Relaxed structures: CoPd2Ni5

Films of CoPd2Ni5 with (001) faces were cut to different thicknesses. Each has the bulk's composition, and bare surfaces. Indices refer to the conventional cell of the ordered crystal (Immm). The in-plane lattice was held at the bulk's, and all atoms relaxed.

CoPd2Ni5 (Immm), spin-polarized, relaxed in PBEsol:
{"group": "Immm", "cell": {"a": 2.549, "b": 4.899, "c": 14.981}, "sites": [["Co", "2a", 0, 0, 0], ["Ni", "2d", 0, 0.5, 0], ["Ni", "8l", 0, 0.2512, 0.389], ["Pd", "4j", 0, 0.5, 0.2393]]}

The (001) surface of CoPd2Ni5 (Immm), 7.5 Å film, spin-polarized, relaxed in r2SCAN:
8
Lattice="4.944 0 0 0 2.5703 0 0 0 20.1688" pbc="T T F"
Pd 0 1.285 6.651
Ni 1.249 0 8.426
Ni 3.695 0 8.426
Ni 0 1.285 10.084
Co 2.472 1.285 10.084
Ni 1.249 0 11.743
Ni 3.695 0 11.743
Pd 0 1.285 13.518

The (001) surface of CoPd2Ni5 (Immm), 7.5 Å film, spin-polarized, relaxed in PBEsol:
8
Lattice="4.8991 0 0 0 2.549 0 0 0 20.1688" pbc="T T F"
Pd 0 1.275 6.657
Ni 1.251 0 8.424
Ni 3.648 0 8.424
Ni 0 1.275 10.084
Co 2.45 1.275 10.084
Ni 1.251 0 11.745
Ni 3.648 0 11.745
Pd 0 1.275 13.511

The (001) surface of CoPd2Ni5 (Immm), 15.0 Å film, spin-polarized, relaxed in r2SCAN:
16
Lattice="4.944 0 0 0 2.5703 0 0 0 27.6595" pbc="T T F"
Pd 0 1.285 6.656
Ni 1.246 0 8.436
Ni 3.698 0 8.436
Ni 0 1.285 10.095
Co 2.472 1.285 10.079
Ni 1.239 0 11.739
Ni 3.705 0 11.739
Pd 0 1.285 13.658
Pd 2.472 0 14.002
Ni 1.233 1.285 15.921
Ni 3.711 1.285 15.921
Co 0 0 17.58
Ni 2.472 0 17.564
Ni 1.226 1.285 19.224
Ni 3.718 1.285 19.224
Pd 2.472 0 21.004

The (001) surface of CoPd2Ni5 (Immm), 15.0 Å film, spin-polarized, relaxed in PBEsol:
16
Lattice="4.8991 0 0 0 2.549 0 0 0 27.6595" pbc="T T F"
Pd 0 1.275 6.654
Ni 1.248 0 8.426
Ni 3.651 0 8.426
Ni 0 1.275 10.087
Co 2.45 1.275 10.081
Ni 1.23 0 11.747
Ni 3.669 0 11.747
Pd 0 1.275 13.668
Pd 2.45 0 13.991
Ni 1.219 1.275 15.913
Ni 3.68 1.275 15.913
Co 0 0 17.579
Ni 2.45 0 17.573
Ni 1.202 1.275 19.233
Ni 3.697 1.275 19.233
Pd 2.45 0 21.005

The (001) surface of CoPd2Ni5 (Immm), 22.5 Å film, spin-polarized, relaxed in r2SCAN:
24
Lattice="4.944 0 0 0 2.5703 0 0 0 35.1501" pbc="T T F"
Pd 0 1.285 6.658
Ni 1.246 0 8.438
Ni 3.698 0 8.438
Ni 0 1.285 10.096
Co 2.472 1.285 10.08
Ni 1.238 0 11.74
Ni 3.706 0 11.74
Pd 0 1.285 13.661
Pd 2.472 0 13.997
Ni 1.233 1.285 15.919
Ni 3.711 1.285 15.919
Co 0 0 17.575
Ni 2.472 0 17.575
Ni 1.233 1.285 19.232
Ni 3.711 1.285 19.232
Pd 2.472 0 21.153
Pd 0 1.285 21.489
Ni 1.238 0 23.411
Ni 3.706 0 23.411
Ni 0 1.285 25.054
Co 2.472 1.285 25.07
Ni 1.246 0 26.712
Ni 3.698 0 26.712
Pd 0 1.285 28.493

The (001) surface of CoPd2Ni5 (Immm), 22.5 Å film, spin-polarized, relaxed in PBEsol:
24
Lattice="4.8991 0 0 0 2.549 0 0 0 35.1501" pbc="T T F"
Pd 0 1.275 6.651
Ni 1.247 0 8.424
Ni 3.652 0 8.424
Ni 0 1.275 10.085
Co 2.45 1.275 10.078
Ni 1.229 0 11.744
Ni 3.67 0 11.744
Pd 0 1.275 13.668
Pd 2.45 0 13.989
Ni 1.218 1.275 15.911
Ni 3.681 1.275 15.911
Co 0 0 17.575
Ni 2.45 0 17.575
Ni 1.218 1.275 19.239
Ni 3.681 1.275 19.239
Pd 2.45 0 21.162
Pd 0 1.275 21.483
Ni 1.229 0 23.406
Ni 3.67 0 23.406
Ni 0 1.275 25.066
Co 2.45 1.275 25.072
Ni 1.247 0 26.727
Ni 3.652 0 26.727
Pd 0 1.275 28.499
